Relaxed structures: CoNi3Si4

A uniaxial stress strained CoNi3Si4 along [010]. Positive strain is tensile. Indices refer to the conventional cell of the ordered crystal (Pm). The atoms and the rest of the lattice relaxed, so that the only stress is the imposed one.

CoNi3Si4 (Pm), relaxed in PBE (Quantum ESPRESSO):
{"group": "Pm", "cell": {"a": 5.202, "b": 3.255, "c": 5.715, "beta": 90.14}, "sites": [["Co", "1a", 0.0067, 0, 0.8093], ["Ni", "1a", 0.5082, 0, 0.6894], ["Ni", "1b", 0.4945, 0.5, 0.3088], ["Ni", "1b", 0.9935, 0.5, 0.1912], ["Si", "1a", 0.1778, 0, 0.4275], ["Si", "1a", 0.6841, 0, 0.0744], ["Si", "1b", 0.311, 0.5, 0.9184], ["Si", "1b", 0.8242, 0.5, 0.5809]]}

CoNi3Si4 (Pm), +1% uniaxial strain along [010], relaxed in PBE (Quantum ESPRESSO):
{"group": "Pm", "cell": {"a": 5.173, "b": 3.287, "c": 5.696, "beta": 90.14}, "sites": [["Co", "1a", 0.0071, 0, 0.8091], ["Ni", "1a", 0.5086, 0, 0.6896], ["Ni", "1b", 0.4941, 0.5, 0.3087], ["Ni", "1b", 0.9932, 0.5, 0.1911], ["Si", "1a", 0.1772, 0, 0.4259], ["Si", "1a", 0.6838, 0, 0.0761], ["Si", "1b", 0.3112, 0.5, 0.9166], ["Si", "1b", 0.8247, 0.5, 0.5827]]}

CoNi3Si4 (Pm), +2% uniaxial strain along [010], relaxed in PBE (Quantum ESPRESSO):
{"group": "Pm", "cell": {"a": 5.145, "b": 3.32, "c": 5.676, "beta": 90.14}, "sites": [["Co", "1a", 0.0075, 0, 0.809], ["Ni", "1a", 0.509, 0, 0.6898], ["Ni", "1b", 0.4938, 0.5, 0.3088], ["Ni", "1b", 0.9928, 0.5, 0.191], ["Si", "1a", 0.1767, 0, 0.4242], ["Si", "1a", 0.6836, 0, 0.0779], ["Si", "1b", 0.3114, 0.5, 0.9147], ["Si", "1b", 0.8252, 0.5, 0.5846]]}

CoNi3Si4 (Pm), +3% uniaxial strain along [010], relaxed in PBE (Quantum ESPRESSO):
{"group": "Pm", "cell": {"a": 5.121, "b": 3.352, "c": 5.652, "beta": 90.13}, "sites": [["Co", "1a", 0.008, 0, 0.8089], ["Ni", "1a", 0.5093, 0, 0.69], ["Ni", "1b", 0.4934, 0.5, 0.3089], ["Ni", "1b", 0.9925, 0.5, 0.1908], ["Si", "1a", 0.1761, 0, 0.4223], ["Si", "1a", 0.6835, 0, 0.0797], ["Si", "1b", 0.3116, 0.5, 0.9128], ["Si", "1b", 0.8257, 0.5, 0.5866]]}

CoNi3Si4 (Pm), +3% uniaxial strain along [010], other dimensions held, relaxed in PBE (Quantum ESPRESSO):
{"group": "Pm", "cell": {"a": 5.202, "b": 3.352, "c": 5.715, "beta": 90.14}, "sites": [["Co", "1a", 0.0066, 0, 0.8082], ["Ni", "1a", 0.508, 0, 0.6908], ["Ni", "1b", 0.4949, 0.5, 0.3078], ["Ni", "1b", 0.9937, 0.5, 0.1917], ["Si", "1a", 0.1774, 0, 0.4245], ["Si", "1a", 0.6849, 0, 0.0777], ["Si", "1b", 0.31, 0.5, 0.9147], ["Si", "1b", 0.8245, 0.5, 0.5845]]}
